Relaxed structures: LaAg2Al2

Films of LaAg2Al2 with (100) faces were cut to different thicknesses. Each has the bulk's composition, and bare surfaces. Indices refer to the conventional cell of the ordered crystal (I4/mmm). The in-plane lattice was held at the bulk's, and all atoms relaxed.

LaAg2Al2 (I4/mmm), relaxed in r2SCAN+D4:
{"group": "I4/mmm", "cell": {"a": 4.515, "c": 10.434}, "sites": [["Ag", "4d", 0, 0.5, 0.25], ["Al", "4e", 0, 0, 0.3776], ["La", "2a", 0, 0, 0]]}

The (100) surface of LaAg2Al2 (I4/mmm), 4.5 Å film, relaxed in r2SCAN:
10
Lattice="10.4686 0 0 0 4.5334 0 0 0 15.2419" pbc="T T F"
Al 1.34 2.267 6.336
Al 9.129 2.267 6.336
Ag 2.65 0 6.571
Ag 7.819 0 6.571
La 5.234 2.267 7.018
La 0 0 8.224
Ag 2.585 2.267 8.671
Ag 7.884 2.267 8.671
Al 3.895 0 8.906
Al 6.574 0 8.906

The (100) surface of LaAg2Al2 (I4/mmm), 4.5 Å film, relaxed in PBEsol:
10
Lattice="10.3937 0 0 0 4.4838 0 0 0 15.2419" pbc="T T F"
Al 1.347 2.242 6.316
Al 9.047 2.242 6.316
Ag 2.65 0 6.588
Ag 7.744 0 6.588
La 5.197 2.242 7.048
La 0 0 8.194
Ag 2.547 2.242 8.654
Ag 7.847 2.242 8.654
Al 3.85 0 8.926
Al 6.544 0 8.926

The (100) surface of LaAg2Al2 (I4/mmm), 4.5 Å film, relaxed in r2SCAN+D4:
10
Lattice="10.4356 0 0 0 4.5146 0 0 0 15.2419" pbc="T T F"
Al 1.339 2.257 6.333
Al 9.097 2.257 6.333
Ag 2.651 0 6.567
Ag 7.785 0 6.567
La 5.218 2.257 7.007
La 0 0 8.235
Ag 2.567 2.257 8.675
Ag 7.869 2.257 8.675
Al 3.879 0 8.909
Al 6.557 0 8.909

The (100) surface of LaAg2Al2 (I4/mmm), 6.7 Å film, relaxed in r2SCAN:
15
Lattice="10.4686 0 0 0 4.5334 0 0 0 17.4838" pbc="T T F"
Al 1.326 2.267 6.467
Al 9.142 2.267 6.467
Ag 2.586 0 6.59
Ag 7.882 0 6.59
La 5.234 2.267 6.646
La 0 0 8.742
Al 3.987 0 8.742
Al 6.482 0 8.742
Ag 2.634 2.267 8.742
Ag 7.835 2.267 8.742
La 5.234 2.267 10.837
Ag 2.586 0 10.893
Ag 7.882 0 10.893
Al 1.326 2.267 11.016
Al 9.142 2.267 11.016

The (100) surface of LaAg2Al2 (I4/mmm), 6.7 Å film, relaxed in PBEsol:
15
Lattice="10.3937 0 0 0 4.4838 0 0 0 17.4838" pbc="T T F"
Al 1.322 2.242 6.482
Al 9.071 2.242 6.482
Ag 2.584 0 6.601
Ag 7.81 0 6.601
La 5.197 2.242 6.65
La 0 0 8.742
Al 3.956 0 8.742
Al 6.437 0 8.742
Ag 2.619 2.242 8.742
Ag 7.774 2.242 8.742
La 5.197 2.242 10.833
Ag 2.584 0 10.883
Ag 7.81 0 10.883
Al 1.322 2.242 11.001
Al 9.071 2.242 11.001

The (100) surface of LaAg2Al2 (I4/mmm), 6.7 Å film, relaxed in r2SCAN+D4:
15
Lattice="10.4356 0 0 0 4.5146 0 0 0 17.4838" pbc="T T F"
Al 1.324 2.257 6.46
Al 9.112 2.257 6.46
Ag 2.584 0 6.59
Ag 7.852 0 6.59
La 5.218 2.257 6.638
La 0 0 8.742
Al 3.974 0 8.742
Al 6.461 0 8.742
Ag 2.619 2.257 8.742
Ag 7.817 2.257 8.742
La 5.218 2.257 10.846
Ag 2.584 0 10.894
Ag 7.852 0 10.894
Al 1.324 2.257 11.024
Al 9.112 2.257 11.024

The (100) surface of LaAg2Al2 (I4/mmm), 9.0 Å film, relaxed in r2SCAN:
20
Lattice="10.4686 0 0 0 4.5334 0 0 0 19.7256" pbc="T T F"
Al 1.374 2.267 6.437
Al 9.094 2.267 6.437
Ag 2.614 0 6.599
Ag 7.855 0 6.599
La 5.234 2.267 6.69
La 0 0 8.606
Al 3.97 0 8.794
Al 6.499 0 8.794
Ag 2.655 2.267 8.756
Ag 7.814 2.267 8.756
Al 1.264 2.267 10.932
Al 9.204 2.267 10.932
Ag 2.579 0 10.97
Ag 7.889 0 10.97
La 5.234 2.267 11.12
La 0 0 13.035
Ag 2.62 2.267 13.127
Ag 7.848 2.267 13.127
Al 3.86 0 13.289
Al 6.609 0 13.289

The (100) surface of LaAg2Al2 (I4/mmm), 9.0 Å film, relaxed in PBEsol:
20
Lattice="10.3937 0 0 0 4.4838 0 0 0 19.7256" pbc="T T F"
Al 1.368 2.242 6.464
Al 9.026 2.242 6.464
Ag 2.619 0 6.634
Ag 7.774 0 6.634
La 5.197 2.242 6.717
La 0 0 8.6
Al 3.941 0 8.83
Al 6.453 0 8.83
Ag 2.645 2.242 8.752
Ag 7.749 2.242 8.752
Al 1.256 2.242 10.896
Al 9.138 2.242 10.896
Ag 2.552 0 10.974
Ag 7.842 0 10.974
La 5.197 2.242 11.126
La 0 0 13.009
Ag 2.577 2.242 13.092
Ag 7.816 2.242 13.092
Al 3.829 0 13.261
Al 6.565 0 13.261

The (100) surface of LaAg2Al2 (I4/mmm), 9.0 Å film, relaxed in r2SCAN+D4:
20
Lattice="10.4356 0 0 0 4.5146 0 0 0 19.7256" pbc="T T F"
Al 1.37 2.257 6.436
Al 9.066 2.257 6.436
Ag 2.613 0 6.603
Ag 7.822 0 6.603
La 5.218 2.257 6.679
La 0 0 8.611
Al 3.959 0 8.798
Al 6.477 0 8.798
Ag 2.645 2.257 8.756
Ag 7.791 2.257 8.756
Al 1.259 2.257 10.927
Al 9.177 2.257 10.927
Ag 2.573 0 10.969
Ag 7.862 0 10.969
La 5.218 2.257 11.114
La 0 0 13.046
Ag 2.605 2.257 13.122
Ag 7.831 2.257 13.122
Al 3.848 0 13.29
Al 6.588 0 13.29
